Relaxed structures: Cs2K2Zn4Sb3P

A uniaxial stress strained Cs2K2Zn4Sb3P along [001]. Positive strain is tensile. Indices refer to the conventional cell of the ordered crystal (Cm). On the hexagonal axes of the simpler crystal in which P and Sb aren't told apart, [001] is of the type <10-10>. The atoms and the rest of the lattice relaxed, so that the only stress is the imposed one.

Cs2K2Zn4Sb3P (Cm), relaxed in HSE06 (VASP):
{"group": "Cm", "cell": {"a": 23.912, "b": 4.46, "c": 7.731, "beta": 108.82}, "sites": [["Cs", "2a", 0.0018, 0.5, 0.4973], ["Cs", "2a", 0.0026, 0, 0.0085], ["K", "2a", 0.247, 0, 0.2508], ["K", "2a", 0.2487, 0.5, 0.7469], ["P", "2a", 0.1337, 0, 0.4659], ["Sb", "2a", 0.1325, 0.5, 0.9647], ["Sb", "2a", 0.3664, 0, 0.0335], ["Sb", "2a", 0.3678, 0.5, 0.5349], ["Zn", "2a", 0.1342, 0, 0.7763], ["Zn", "2a", 0.1345, 0.5, 0.3227], ["Zn", "2a", 0.3648, 0.5, 0.1985], ["Zn", "2a", 0.366, 0, 0.6998]]}

Cs2K2Zn4Sb3P (Cm), +0.8% uniaxial strain along [001], relaxed in HSE06 (VASP):
{"group": "Cm", "cell": {"a": 23.915, "b": 4.45, "c": 7.793, "beta": 108.99}, "sites": [["Cs", "2a", 0.4974, 0.5, 0.0029], ["Cs", "2a", 0.4982, 0, 0.4937], ["K", "2a", 0.2513, 0, 0.2494], ["K", "2a", 0.253, 0.5, 0.7564], ["P", "2a", 0.3663, 0.5, 0.1989], ["Sb", "2a", 0.1324, 0, 0.7992], ["Sb", "2a", 0.1335, 0.5, 0.3004], ["Sb", "2a", 0.3675, 0, 0.6996], ["Zn", "2a", 0.134, 0.5, 0.9686], ["Zn", "2a", 0.1352, 0, 0.4697], ["Zn", "2a", 0.3655, 0, 0.0538], ["Zn", "2a", 0.3657, 0.5, 0.5074]]}

Cs2K2Zn4Sb3P (Cm), +0.8% uniaxial strain along [001], relaxed in PBEsol (VASP):
{"group": "Cm", "cell": {"a": 23.424, "b": 4.399, "c": 7.702, "beta": 109.18}, "sites": [["Cs", "2a", 0.0023, 0.5, 0.5086], ["Cs", "2a", 0.0024, 0, 0.9949], ["K", "2a", 0.2472, 0, 0.2427], ["K", "2a", 0.2484, 0.5, 0.7515], ["P", "2a", 0.1336, 0, 0.8014], ["Sb", "2a", 0.1321, 0.5, 0.2998], ["Sb", "2a", 0.366, 0, 0.6989], ["Sb", "2a", 0.3688, 0.5, 0.2017], ["Zn", "2a", 0.134, 0, 0.4929], ["Zn", "2a", 0.1344, 0.5, 0.9465], ["Zn", "2a", 0.3646, 0.5, 0.5297], ["Zn", "2a", 0.3663, 0, 0.0313]]}

Cs2K2Zn4Sb3P (Cm), +0.8% uniaxial strain along [001], relaxed in r2SCAN (VASP):
{"group": "Cm", "cell": {"a": 23.784, "b": 4.424, "c": 7.75, "beta": 108.97}, "sites": [["Cs", "2a", 0.0022, 0.5, 0.509], ["Cs", "2a", 0.0024, 0, 0.9951], ["K", "2a", 0.2473, 0, 0.2428], ["K", "2a", 0.2484, 0.5, 0.7517], ["P", "2a", 0.1347, 0, 0.8027], ["Sb", "2a", 0.1331, 0.5, 0.3017], ["Sb", "2a", 0.3651, 0, 0.6973], ["Sb", "2a", 0.3677, 0.5, 0.2], ["Zn", "2a", 0.1347, 0, 0.4945], ["Zn", "2a", 0.1351, 0.5, 0.9473], ["Zn", "2a", 0.3638, 0.5, 0.5282], ["Zn", "2a", 0.3656, 0, 0.0297]]}

Cs2K2Zn4Sb3P (Cm), +1.6% uniaxial strain along [001], relaxed in HSE06 (VASP):
{"group": "Cm", "cell": {"a": 23.912, "b": 4.442, "c": 7.855, "beta": 109.08}, "sites": [["Cs", "2a", 0.4974, 0.5, 0.0024], ["Cs", "2a", 0.4981, 0, 0.4937], ["K", "2a", 0.2513, 0, 0.2494], ["K", "2a", 0.253, 0.5, 0.7559], ["P", "2a", 0.3663, 0.5, 0.1992], ["Sb", "2a", 0.1325, 0, 0.7992], ["Sb", "2a", 0.1334, 0.5, 0.3001], ["Sb", "2a", 0.3675, 0, 0.6993], ["Zn", "2a", 0.1341, 0.5, 0.9694], ["Zn", "2a", 0.1352, 0, 0.4704], ["Zn", "2a", 0.3655, 0, 0.054], ["Zn", "2a", 0.3657, 0.5, 0.507]]}

Cs2K2Zn4Sb3P (Cm), +1.6% uniaxial strain along [001], relaxed in PBEsol (VASP):
{"group": "Cm", "cell": {"a": 23.413, "b": 4.389, "c": 7.763, "beta": 109.27}, "sites": [["Cs", "2a", 0.0024, 0.5, 0.5086], ["Cs", "2a", 0.0026, 0, 0.9956], ["K", "2a", 0.2471, 0, 0.243], ["K", "2a", 0.2483, 0.5, 0.7515], ["P", "2a", 0.1335, 0, 0.8012], ["Sb", "2a", 0.1322, 0.5, 0.3002], ["Sb", "2a", 0.3662, 0, 0.6993], ["Sb", "2a", 0.3685, 0.5, 0.2016], ["Zn", "2a", 0.1341, 0, 0.4935], ["Zn", "2a", 0.1344, 0.5, 0.9466], ["Zn", "2a", 0.3646, 0.5, 0.5287], ["Zn", "2a", 0.3662, 0, 0.0302]]}

Cs2K2Zn4Sb3P (Cm), +1.6% uniaxial strain along [001], relaxed in r2SCAN (VASP):
{"group": "Cm", "cell": {"a": 23.775, "b": 4.415, "c": 7.812, "beta": 109.08}, "sites": [["Cs", "2a", 0.0022, 0.5, 0.5088], ["Cs", "2a", 0.0025, 0, 0.9954], ["K", "2a", 0.2473, 0, 0.2431], ["K", "2a", 0.2484, 0.5, 0.7516], ["P", "2a", 0.1345, 0, 0.8013], ["Sb", "2a", 0.1331, 0.5, 0.3012], ["Sb", "2a", 0.3654, 0, 0.6988], ["Sb", "2a", 0.3676, 0.5, 0.201], ["Zn", "2a", 0.1345, 0, 0.4935], ["Zn", "2a", 0.1349, 0.5, 0.9463], ["Zn", "2a", 0.364, 0.5, 0.5288], ["Zn", "2a", 0.3657, 0, 0.0303]]}

Cs2K2Zn4Sb3P (Cm), +2.4% uniaxial strain along [001], relaxed in HSE06 (VASP):
{"group": "Cm", "cell": {"a": 23.907, "b": 4.433, "c": 7.917, "beta": 109.19}, "sites": [["Cs", "2a", 0.0018, 0.5, 0.5061], ["Cs", "2a", 0.0026, 0, 0.9981], ["K", "2a", 0.247, 0, 0.2446], ["K", "2a", 0.2487, 0.5, 0.7505], ["P", "2a", 0.1337, 0, 0.8003], ["Sb", "2a", 0.1325, 0.5, 0.301], ["Sb", "2a", 0.3667, 0, 0.7004], ["Sb", "2a", 0.3673, 0.5, 0.201], ["Zn", "2a", 0.1343, 0, 0.4933], ["Zn", "2a", 0.1346, 0.5, 0.9454], ["Zn", "2a", 0.3648, 0.5, 0.5292], ["Zn", "2a", 0.3659, 0, 0.0301]]}

Cs2K2Zn4Sb3P (Cm), +2.4% uniaxial strain along [001], relaxed in PBEsol (VASP):
{"group": "Cm", "cell": {"a": 23.404, "b": 4.379, "c": 7.824, "beta": 109.37}, "sites": [["Cs", "2a", 0.0025, 0.5, 0.5088], ["Cs", "2a", 0.0028, 0, 0.9965], ["K", "2a", 0.2469, 0, 0.2431], ["K", "2a", 0.2481, 0.5, 0.7513], ["P", "2a", 0.1335, 0, 0.8007], ["Sb", "2a", 0.1323, 0.5, 0.3005], ["Sb", "2a", 0.3664, 0, 0.6999], ["Sb", "2a", 0.3683, 0.5, 0.2018], ["Zn", "2a", 0.134, 0, 0.4939], ["Zn", "2a", 0.1344, 0.5, 0.946], ["Zn", "2a", 0.3646, 0.5, 0.528], ["Zn", "2a", 0.3662, 0, 0.0294]]}

Cs2K2Zn4Sb3P (Cm), +2.4% uniaxial strain along [001], relaxed in r2SCAN (VASP):
{"group": "Cm", "cell": {"a": 23.763, "b": 4.407, "c": 7.873, "beta": 109.2}, "sites": [["Cs", "2a", 0.4975, 0.5, 0.0041], ["Cs", "2a", 0.4978, 0, 0.4916], ["K", "2a", 0.2516, 0, 0.2484], ["K", "2a", 0.2527, 0.5, 0.7566], ["P", "2a", 0.3656, 0.5, 0.1993], ["Sb", "2a", 0.1326, 0, 0.7987], ["Sb", "2a", 0.1345, 0.5, 0.3005], ["Sb", "2a", 0.3669, 0, 0.6986], ["Zn", "2a", 0.1343, 0.5, 0.9699], ["Zn", "2a", 0.1359, 0, 0.4714], ["Zn", "2a", 0.3652, 0, 0.0544], ["Zn", "2a", 0.3654, 0.5, 0.5064]]}

Cs2K2Zn4Sb3P (Cm), +2.4% uniaxial strain along [001], other dimensions held, relaxed in HSE06 (VASP):
{"group": "Cm", "cell": {"a": 23.972, "b": 4.46, "c": 7.917, "beta": 109.24}, "sites": [["Cs", "2a", 0.0017, 0.5, 0.4977], ["Cs", "2a", 0.0027, 0, 0.0071], ["K", "2a", 0.2469, 0, 0.2495], ["K", "2a", 0.2489, 0.5, 0.7475], ["P", "2a", 0.1336, 0, 0.4669], ["Sb", "2a", 0.1325, 0.5, 0.9638], ["Sb", "2a", 0.3668, 0, 0.0334], ["Sb", "2a", 0.3672, 0.5, 0.5338], ["Zn", "2a", 0.1342, 0, 0.7752], ["Zn", "2a", 0.1345, 0.5, 0.3237], ["Zn", "2a", 0.3649, 0.5, 0.2002], ["Zn", "2a", 0.3659, 0, 0.7014]]}

Cs2K2Zn4Sb3P (Cm), +2.4% uniaxial strain along [001], other dimensions held, relaxed in PBEsol (VASP):
{"group": "Cm", "cell": {"a": 23.483, "b": 4.409, "c": 7.824, "beta": 109.41}, "sites": [["Cs", "2a", 0.0025, 0.5, 0.4966], ["Cs", "2a", 0.0029, 0, 0.0091], ["K", "2a", 0.2468, 0, 0.2507], ["K", "2a", 0.2482, 0.5, 0.7452], ["P", "2a", 0.1334, 0, 0.4662], ["Sb", "2a", 0.1322, 0.5, 0.9637], ["Sb", "2a", 0.3665, 0, 0.0332], ["Sb", "2a", 0.3682, 0.5, 0.5348], ["Zn", "2a", 0.134, 0, 0.7742], ["Zn", "2a", 0.1343, 0.5, 0.3228], ["Zn", "2a", 0.3647, 0.5, 0.2008], ["Zn", "2a", 0.3663, 0, 0.7026]]}

Cs2K2Zn4Sb3P (Cm), +2.4% uniaxial strain along [001], other dimensions held, relaxed in r2SCAN (VASP):
{"group": "Cm", "cell": {"a": 23.854, "b": 4.434, "c": 7.873, "beta": 109.25}, "sites": [["Cs", "2a", 0.0022, 0.5, 0.4962], ["Cs", "2a", 0.0025, 0, 0.0089], ["K", "2a", 0.2472, 0, 0.2509], ["K", "2a", 0.2485, 0.5, 0.7456], ["P", "2a", 0.1343, 0, 0.4679], ["Sb", "2a", 0.1331, 0.5, 0.9644], ["Sb", "2a", 0.3656, 0, 0.0322], ["Sb", "2a", 0.3673, 0.5, 0.5338], ["Zn", "2a", 0.1345, 0, 0.7753], ["Zn", "2a", 0.1348, 0.5, 0.3238], ["Zn", "2a", 0.3644, 0.5, 0.1998], ["Zn", "2a", 0.3657, 0, 0.7012]]}
